Monoclinic In4TeS3 from first principles

This crystal was derived from InS (Pnnm) by replacing 25% of the S by Te in an ordered pattern.

PBEsol: plane-wave DFT (VASP), gave the structure
HSE06: hybrid DFT (VASP), at the PBEsol geometry
PET-MAD-S 1.6+D3(BJ): machine-learned potential, relaxed for itself

Computing times, on virtual CPUs of a shared Intel Xeon server
Method | k-points | One run
PBEsol (VASP) | 6×2×6 | 1.7 min on 1 CPU
r2SCAN (VASP) | 6×2×6 | 2.9 min on 2 CPUs
HSE06 (VASP) | 5×2×5 | 19 min on 16 CPUs
PET-MAD-S 1.6+D3(BJ) | n/a | under 1 s on 1 CPU
One run is the wall time to compute the 8-atom cell from scratch, at fixed geometry with those k-points, plus any analysis of its bands, orbitals and charges, which differs between methods. Semilocal runs correct the energies, forces and stresses of HSE06 (VASP) for a coarse k-mesh, and a single run's time leaves them out.

Spin-orbit coupling is left out of the properties listed below, though the crystal holds Te. The formation energy's elemental references include the S8 molecule. The HSE06 k-mesh is coarse, which can put its gap about 0.1 eV off.

data_In4TeS3
_symmetry_space_group_name_H-M 'Pm'
_symmetry_Int_Tables_number 6
_cell_length_a 4.549
_cell_length_b 4.062
_cell_length_c 10.93
_cell_angle_alpha 90
_cell_angle_beta 90.82
_cell_angle_gamma 90
loop_
_atom_site_label
_atom_site_fract_x
_atom_site_fract_y
_atom_site_fract_z
Te1 0.0083 0 0.6462
S1 0.9721 0 0.3442
S2 0.5108 0.5 0.8527
S3 0.4634 0.5 0.1499
In1 0.1184 0 0.1236
In2 0.8504 0 0.894
In3 0.6227 0.5 0.3711
In4 0.4539 0.5 0.6183

At 0 K, PBEsol finds no imaginary vibration at the zone centre.

Band gap (eV): PBEsol gives 0.41, HSE06 gives 1.02
Formation energy (eV/atom): PBEsol gives −0.435, PET-MAD-S 1.6+D3(BJ) gives −0.648
Volume per atom (Å³): PBEsol gives 25.24, PET-MAD-S 1.6+D3(BJ) gives 25.83
Bulk modulus (GPa): PBEsol gives 33, PET-MAD-S 1.6+D3(BJ) gives 31

In PBEsol the gap is indirect; the valence edge is mainly S p and Te p; the conduction edge is mainly In s and S p. r2SCAN in the program VASP disagrees on the band gap, giving 1.39 eV.